Relaxed structures: Mg2Cd4S3Se3

One point defect at a time was put into Mg2Cd4S3Se3: Mg vacancy; Cd vacancy (site 2 of 3); F interstitial. The perfect cell has 24 atoms. Its lattice was held, and the atoms relaxed.

A neutral Mg vacancy in Mg2Cd4S3Se3 (P2/m), 24-atom cell, relaxed in r2SCAN (VASP):
23
Lattice="-6.7517 -3.8956 0.0062 6.7517 -3.8956 -0.0062 -0.0088 -3.8956 9.5444" pbc="T T T"
Cd -3.329 -5.843 0.033
Cd 0.013 -3.854 0.031
Cd -3.344 -1.948 0.041
Cd 0.013 -0.041 0.031
S 1.239 -1.948 1.506
S 1.039 -5.843 1.643
Se -2.223 -3.916 1.64
Se 4.529 -3.875 1.634
Cd 2.227 -7.789 3.181
Cd 2.227 -3.898 3.181
Mg -1.094 -5.843 3.26
Se -0.013 -7.775 4.794
S -3.385 -5.843 4.768
Se -0.013 -3.912 4.794
S 3.138 -5.843 4.897
Mg -5.671 -5.843 6.249
Cd -2.26 -7.856 6.298
Cd 4.492 -7.727 6.292
Mg 1.029 -5.843 6.311
S -1.009 -9.739 7.903
Se 2.252 -7.833 7.906
Se -4.499 -7.749 7.912
S -1.064 -5.843 7.928

A neutral Mg vacancy in Mg2Cd4S3Se3 (P2/m), 24-atom cell, relaxed in PBEsol (VASP):
23
Lattice="-6.6943 -3.8671 0.0037 6.6943 -3.8671 -0.0037 -0.0052 -3.8671 9.4687" pbc="T T T"
Cd -3.276 -5.801 0.047
Cd 3.363 -5.801 0.035
Cd 0.013 -3.823 0.027
Cd 0.013 -0.044 0.027
S 1.241 -1.934 1.489
S 1.025 -5.801 1.619
Se -2.201 -3.866 1.631
Se 4.493 -3.868 1.628
Cd 2.211 -7.73 3.154
Mg -1.093 -5.801 3.234
Cd 2.211 -3.871 3.154
Se -0.02 -7.737 4.741
S -3.348 -5.801 4.728
Se -0.02 -3.864 4.741
S 3.106 -5.801 4.854
Cd -2.238 -7.801 6.249
Cd 4.456 -7.668 6.246
Mg -5.601 -5.801 6.205
Mg 1.003 -5.801 6.257
S -0.999 -9.668 7.853
Se 2.245 -7.768 7.851
Se -4.449 -7.7 7.854
S -1.066 -5.801 7.868

A neutral Cd vacancy (site 2 of 3) in Mg2Cd4S3Se3 (P2/m), 24-atom cell, spin-polarized, relaxed in r2SCAN (VASP):
{"group": "C2/m", "cell": {"a": 13.503, "b": 7.791, "c": 11.681, "beta": 125.21}, "sites": [["Cd", "2b", 0, 0.5, 0], ["Cd", "4e", 0.25, 0.25, 0], ["Cd", "4i", 0.0012, 0, 0.3273], ["Cd", "4i", 0.0076, 0.5, 0.6728], ["Mg", "8j", 0.2457, 0.2472, 0.3322], ["S", "4h", 0, 0.2461, 0.5], ["S", "8j", 0.0069, 0.2606, 0.1772], ["Se", "4i", 0.2451, 0, 0.1686], ["Se", "4i", 0.2482, 0, 0.8256], ["Se", "4i", 0.2494, 0, 0.4988]]}

A neutral Cd vacancy (site 2 of 3) in Mg2Cd4S3Se3 (P2/m), 24-atom cell, spin-polarized, relaxed in PBEsol (VASP):
{"group": "C2/m", "cell": {"a": 13.389, "b": 7.734, "c": 11.59, "beta": 125.22}, "sites": [["Cd", "2b", 0, 0.5, 0], ["Cd", "4e", 0.25, 0.25, 0], ["Cd", "4i", 0.0022, 0, 0.3274], ["Cd", "4i", 0.0106, 0.5, 0.6747], ["Mg", "8j", 0.2472, 0.2473, 0.3334], ["S", "4h", 0, 0.2462, 0.5], ["S", "8j", 0.006, 0.2622, 0.1768], ["Se", "4i", 0.2411, 0, 0.1649], ["Se", "4i", 0.2472, 0, 0.8259], ["Se", "4i", 0.2498, 0, 0.4993]]}

A neutral F interstitial in Mg2Cd4S3Se3 (P2/m), 24-atom cell, spin-polarized, relaxed in r2SCAN (VASP):
25
Lattice="-6.7517 -3.8956 0.0062 6.7517 -3.8956 -0.0062 -0.0088 -3.8956 9.5444" pbc="T T T"
Cd -3.13 -5.889 0.05
Cd 3.173 -5.713 0.169
Se 4.481 -3.912 1.631
S 1.167 -1.901 1.55
S 0.983 -5.841 1.694
Se -2.164 -3.789 1.723
Mg 5.914 -5.577 2.968
Cd 2.291 -7.651 3.249
Mg -1.291 -6.011 3.215
Cd 2.054 -3.873 3.304
Se -0.62 -3.828 4.257
S -3.537 -5.843 4.71
Se -0.057 -7.76 4.802
S 3.126 -5.709 4.892
F 1.009 -3.681 6.18
Mg 1.177 -9.599 6.346
Cd -2.287 -7.678 6.326
Cd 4.567 -7.645 6.414
Mg 1.18 -5.589 6.453
S -0.921 -5.72 7.82
Se 2.297 -7.755 7.876
S -0.884 -9.688 7.956
Se -4.099 -7.807 8.286
Cd -6.653 -7.761 9.47
Cd -0.006 -7.656 9.509

A neutral F interstitial in Mg2Cd4S3Se3 (P2/m), 24-atom cell, spin-polarized, relaxed in PBEsol (VASP):
25
Lattice="-6.6943 -3.8671 0.0037 6.6943 -3.8671 -0.0037 -0.0052 -3.8671 9.4687" pbc="T T T"
Cd -3.119 -5.784 0.017
Cd 3.216 -5.672 0.165
S 0.968 -5.8 1.645
Se 4.404 -3.841 1.62
S 1.201 -1.851 1.551
Se -2.117 -3.76 1.731
Mg 5.874 -5.453 2.947
Cd 2.272 -7.615 3.204
Mg -1.241 -5.975 3.209
Cd 2.054 -3.834 3.261
Se -0.597 -3.751 4.18
S -3.47 -5.793 4.718
Se -0.003 -7.675 4.816
S 3.127 -5.669 4.817
F 0.929 -3.741 6.095
Cd -2.256 -7.679 6.282
Cd 4.508 -7.645 6.338
Mg 1.211 -9.598 6.355
Mg 1.143 -5.65 6.381
Se 2.272 -7.662 7.849
S -0.956 -5.688 7.82
S -0.931 -9.615 7.858
Se -4.13 -7.675 8.179
Cd -6.631 -7.696 9.405
Cd 0.02 -7.626 9.453
